Computed properties of TmLa (P-6m2)

The starting structure is that of Tm (P6_3/mmc), with half of the Tm replaced by La in one ordered arrangement.

Method
We optimised the atoms and lattice with plane-wave PBE in VASP, keeping the symmetry. For comparison we relaxed it with the machine-learned potential MACE-MPA-0.

Computing times, on virtual CPUs of a shared server
Method | k-points | One run
PBE (VASP) | 11×11×6 | 4.4 min on 6 CPUs
MACE-MPA-0 | n/a | under 1 s on 1 CPU
One run is the wall time to compute the 2-atom cell from scratch, at fixed geometry with those k-points, plus any analysis of its bands, orbitals and charges, which differs between methods.

The density of states is a broadened average over interpolated bands, and can be 20% or more from the value at the Fermi level itself. PBE: Without U the 4f levels lie too near the Fermi level. The Fermi velocity is from interpolated bands, which at times puts it 10 to 20% too low. The spins were started parallel, and another order may lie lower. The k-mesh alone can make changes of about 3% in the density of states, so its trend here is hardly resolved.

Properties
Formation energy (eV/atom): PBE gives 0.019, MACE-MPA-0 gives 0.051
Spin moment per atom (μB): PBE gives 0.56
Volume per atom (Å³): PBE gives 36.06, MACE-MPA-0 gives 33.84
Bulk modulus (GPa): MACE-MPA-0 gives 35
Density of states at E_F (states/eV per atom): PBE gives 4.58
Mean Fermi velocity (10⁵ m/s): PBE gives 0.9

It has no band gap in PBE, and the states at the Fermi level are mainly Tm f.

Stability
At 0 K, MACE-MPA-0 finds it unstable, with imaginary vibration in a supercell of 64 atoms (down to 27i cm⁻¹).

Structure
{"space_group": "P-6m2 (No. 187)", "abc_angstrom": [3.733, 3.733, 5.977], "angles": [90, 90, 120], "sites": [["La", "1b", 0, 0, 0.5], ["Tm", "1e", 0.6667, 0.3333, 0]]}